Crystal record: Mg4Zn3HgAs4 (P1)

This crystal was derived from CaZnAs (C2/m) by replacing 25% of the Zn by Hg in an ordered pattern, then replacing Ca by Mg.

The DFT code relaxed the cell in r2SCAN, with the DFT code's soft PAW datasets, plane waves to 500 eV, Gaussian smearing of 0.02 eV. A copy was also relaxed with the hybrid HSE06 and PBEsol.

Computing times, on virtual CPUs of a shared AMD EPYC server
Method | k-points | One run
r2SCAN | 5×4×4 | 2.6 min on 1 CPU
PBEsol | 5×4×4 | 93 s on 1 CPU
PBE0 | 3×2×2 | 2.2 min on 1 CPU
HSE06 | 3×2×2 | 1.7 min on 1 CPU
One run is the wall time to compute the 12-atom cell from scratch, at fixed geometry with those k-points, plus any analysis of its bands, orbitals and charges, which differs between methods. Semilocal runs correct the energies, forces and stresses of PBE0 and HSE06 for a coarse k-mesh, and a single run's time leaves them out.

Spin-orbit coupling is left out of the properties listed below, though the crystal holds Hg. The HSE06 k-mesh is coarse, which can put its gap about 0.05 eV off.

The crystal is triclinic (P1). Its primitive cell in extended XYZ format, in Å:
12
Lattice="-4.4087 1.8589 0.0755 1.1866 3.8827 -6.8417 0.9152 -4.2099 -7.1155" pbc="T T T"
Mg -1.393 1.616 -11.439
Mg -2.742 2.019 -4.683
Mg -0.994 -0.057 -2.462
Mg 0.365 -0.457 -9.193
Hg 0.032 -2.206 -6.681
Zn 0.001 1.845 -6.404
Zn -2.18 3.711 -7.227
Zn -2.047 -0.347 -7.51
As -1.326 1.707 -8.731
As -2.811 1.853 -1.926
As -1.094 -0.067 -5.104
As 0.347 -0.425 -11.931

Property | r2SCAN | HSE06 | PBEsol
Band gap (eV) | 0.34 | 0.43 | 0.00
Formation energy (eV/atom) | −0.365 | −0.360 | −0.268
Volume per atom (Å³) | 21.02 | 21.44 | 20.58
Bulk modulus (GPa) | n/a | n/a | 53
Harmonic-mean electron mass (m_e) | 0.202 | 0.205 | n/a
Harmonic-mean hole mass (m_e) | 0.21 | 0.17 | n/a

PBE0 typically makes a semiconductor's gap 0.5 eV too wide. The hybrid PBE0 in a DFT program disagrees on the band gap, giving 1.15 eV.

At 0 K, r2SCAN finds no imaginary vibration at the zone centre.